Relaxed structures: WCoNi6

In WCoNi6, every Ni atom was replaced by Fe or Pt. Each began in the structure of WCoNi6, and the atoms and the lattice relaxed within its symmetry.

WCoNi6 (Fmmm), spin-polarized, relaxed in r2SCAN (doubtful):
{"group": "Fmmm", "cell": {"a": 5.027, "b": 7.158, "c": 9.884}, "sites": [["Co", "4b", 0, 0, 0.5], ["Ni", "8i", 0, 0, 0.2522], ["Ni", "16j", 0.25, 0.25, 0.1262], ["W", "4a", 0, 0, 0]]}

WCoNi6 (Fmmm), spin-polarized, relaxed in HSE06 (doubtful):
{"group": "Fmmm", "cell": {"a": 5.072, "b": 7.269, "c": 9.918}, "sites": [["Co", "4b", 0, 0, 0.5], ["Ni", "8i", 0, 0, 0.2522], ["Ni", "16j", 0.25, 0.25, 0.1259], ["W", "4a", 0, 0, 0]]}

WCoFe6 (Fmmm), spin-polarized, relaxed in HSE06 (doubtful):
{"group": "Fmmm", "cell": {"a": 5.202, "b": 8.08, "c": 9.895}, "sites": [["Co", "4b", 0, 0, 0.5], ["Fe", "8i", 0, 0, 0.2575], ["Fe", "16j", 0.25, 0.25, 0.1248], ["W", "4a", 0, 0, 0]]}

WCoPt6 (Fmmm), spin-polarized, relaxed in r2SCAN (doubtful):
{"group": "Fmmm", "cell": {"a": 5.517, "b": 7.757, "c": 11.111}, "sites": [["Co", "4b", 0, 0, 0.5], ["Pt", "8i", 0, 0, 0.2462], ["Pt", "16j", 0.25, 0.25, 0.12], ["W", "4a", 0, 0, 0]]}

WCoPt6 (Fmmm), spin-polarized, relaxed in HSE06 (doubtful):
{"group": "Fmmm", "cell": {"a": 5.533, "b": 7.73, "c": 11.114}, "sites": [["Co", "4b", 0, 0, 0.5], ["Pt", "8i", 0, 0, 0.2442], ["Pt", "16j", 0.25, 0.25, 0.12], ["W", "4a", 0, 0, 0]]}

WCoPt6 (Fmmm), held on the lattice of WCoNi6, relaxed in PBEsol:
{"group": "Fmmm", "cell": {"a": 4.979, "b": 7.077, "c": 9.91}, "sites": [["Co", "4b", 0, 0, 0.5], ["Pt", "8i", 0, 0, 0.2532], ["Pt", "16j", 0.25, 0.25, 0.1216], ["W", "4a", 0, 0, 0]]}

WCoPt6 (Fmmm), held on the lattice of WCoNi6, relaxed in r2SCAN:
{"group": "Fmmm", "cell": {"a": 5.027, "b": 7.158, "c": 9.884}, "sites": [["Co", "4b", 0, 0, 0.5], ["Pt", "8i", 0, 0, 0.2532], ["Pt", "16j", 0.25, 0.25, 0.1218], ["W", "4a", 0, 0, 0]]}

WCoPt6 (Fmmm), held on the lattice of WCoNi6, relaxed in HSE06:
{"group": "Fmmm", "cell": {"a": 5.073, "b": 7.268, "c": 9.919}, "sites": [["Co", "4b", 0, 0, 0.5], ["Pt", "8i", 0, 0, 0.252], ["Pt", "16j", 0.25, 0.25, 0.122], ["W", "4a", 0, 0, 0]]}
